Relaxed structures: In2SbBi

One point defect at a time was put into In2SbBi: In vacancy; Bi vacancy; In-on-Bi antisite. The perfect cell has 32 atoms. Its lattice was held, and the atoms relaxed.

A neutral In vacancy in In2SbBi (I-42d), 32-atom cell, relaxed in r2SCAN (VASP):
{"group": "C2", "cell": {"a": 13.319, "b": 13.319, "c": 14.876, "beta": 116.59}, "sites": [["Bi", "4c", 0.0574, 0.83, 0.9], ["Bi", "4c", 0.0609, 0.062, 0.3728], ["Bi", "4c", 0.0612, 0.5642, 0.3709], ["Bi", "4c", 0.0641, 0.3093, 0.8748], ["In", "2a", 0, 0.4414, 0], ["In", "2b", 0, 0.1916, 0.5], ["In", "2b", 0, 0.6909, 0.5], ["In", "4c", 0.1188, 0.6962, 0.2413], ["In", "4c", 0.1258, 0.9303, 0.759], ["In", "4c", 0.133, 0.1815, 0.2449], ["In", "4c", 0.1358, 0.4414, 0.7539], ["In", "4c", 0.2441, 0.6814, 0.9911], ["In", "4c", 0.2497, 0.9339, 0.5023], ["Sb", "4c", 0.1699, 0.0494, 0.111], ["Sb", "4c", 0.1872, 0.812, 0.6291], ["Sb", "4c", 0.1887, 0.3125, 0.625], ["Sb", "4c", 0.189, 0.5631, 0.1261]]}

A neutral In vacancy in In2SbBi (I-42d), 32-atom cell, relaxed in PBEsol (VASP):
{"group": "C2", "cell": {"a": 13.244, "b": 13.244, "c": 14.793, "beta": 116.59}, "sites": [["Bi", "4c", 0.0581, 0.8328, 0.9055], ["Bi", "4c", 0.0599, 0.5643, 0.3689], ["Bi", "4c", 0.0613, 0.0618, 0.373], ["Bi", "4c", 0.0645, 0.3091, 0.8746], ["In", "2a", 0, 0.4413, 0], ["In", "2b", 0, 0.1924, 0.5], ["In", "2b", 0, 0.6904, 0.5], ["In", "4c", 0.1169, 0.698, 0.2397], ["In", "4c", 0.125, 0.93, 0.7604], ["In", "4c", 0.1329, 0.1795, 0.2431], ["In", "4c", 0.1391, 0.4429, 0.7558], ["In", "4c", 0.2438, 0.6814, 0.9902], ["In", "4c", 0.2499, 0.4334, 0.496], ["Sb", "4c", 0.1627, 0.0459, 0.1045], ["Sb", "4c", 0.1875, 0.811, 0.6312], ["Sb", "4c", 0.1892, 0.5636, 0.1261], ["Sb", "4c", 0.1894, 0.3132, 0.6254]]}

A neutral Bi vacancy in In2SbBi (I-42d), 32-atom cell, relaxed in r2SCAN (VASP):
{"group": "I-4", "cell": {"a": 9.418, "c": 26.605}, "sites": [["Bi", "2a", 0, 0, 0], ["Bi", "2b", 0, 0, 0.5], ["Bi", "2c", 0, 0.5, 0.25], ["Bi", "8g", 0.2337, 0.7461, 0.6299], ["In", "8g", 0.003, 0.7425, 0.9373], ["In", "8g", 0.0034, 0.2425, 0.1848], ["In", "8g", 0.0052, 0.7525, 0.4331], ["In", "8g", 0.0068, 0.2841, 0.7065], ["Sb", "4e", 0, 0, 0.2493], ["Sb", "4f", 0, 0.5, 0.0046], ["Sb", "8g", 0.2365, 0.2559, 0.6295]]}

A neutral Bi vacancy in In2SbBi (I-42d), 32-atom cell, relaxed in PBEsol (VASP):
{"group": "I-4", "cell": {"a": 9.365, "c": 26.457}, "sites": [["Bi", "2a", 0, 0, 0], ["Bi", "2b", 0, 0, 0.5], ["Bi", "2c", 0, 0.5, 0.25], ["Bi", "8g", 0.2314, 0.7455, 0.6303], ["In", "8g", 0.0026, 0.2412, 0.1847], ["In", "8g", 0.0028, 0.7416, 0.9374], ["In", "8g", 0.0055, 0.7528, 0.4325], ["In", "8g", 0.0078, 0.2891, 0.7078], ["Sb", "4e", 0, 0, 0.2506], ["Sb", "4f", 0, 0.5, 0.0052], ["Sb", "8g", 0.2356, 0.2571, 0.6299]]}

A neutral In-on-Bi antisite in In2SbBi (I-42d), 32-atom cell, relaxed in r2SCAN (VASP):
{"group": "I-4", "cell": {"a": 9.418, "c": 26.605}, "sites": [["Bi", "2a", 0, 0, 0], ["Bi", "2b", 0, 0, 0.5], ["Bi", "2c", 0, 0.5, 0.25], ["Bi", "8g", 0.2472, 0.2508, 0.375], ["In", "2d", 0, 0.5, 0.75], ["In", "8g", 0.0038, 0.7483, 0.9364], ["In", "8g", 0.0046, 0.2532, 0.6867], ["In", "8g", 0.0046, 0.7428, 0.4391], ["In", "8g", 0.0047, 0.245, 0.1879], ["Sb", "4e", 0, 0, 0.2509], ["Sb", "4f", 0, 0.5, 0.5025], ["Sb", "8g", 0.2478, 0.7493, 0.3752]]}

A neutral In-on-Bi antisite in In2SbBi (I-42d), 32-atom cell, relaxed in PBEsol (VASP):
{"group": "I-4", "cell": {"a": 9.365, "c": 26.457}, "sites": [["Bi", "2a", 0, 0, 0], ["Bi", "2b", 0, 0, 0.5], ["Bi", "2c", 0, 0.5, 0.25], ["Bi", "8g", 0.2469, 0.2507, 0.3749], ["In", "2d", 0, 0.5, 0.75], ["In", "8g", 0.0038, 0.7483, 0.9363], ["In", "8g", 0.0045, 0.2535, 0.687], ["In", "8g", 0.0049, 0.2447, 0.188], ["In", "8g", 0.0049, 0.7426, 0.4391], ["Sb", "4e", 0, 0, 0.2511], ["Sb", "4f", 0, 0.5, 0.5027], ["Sb", "8g", 0.2478, 0.7496, 0.375]]}
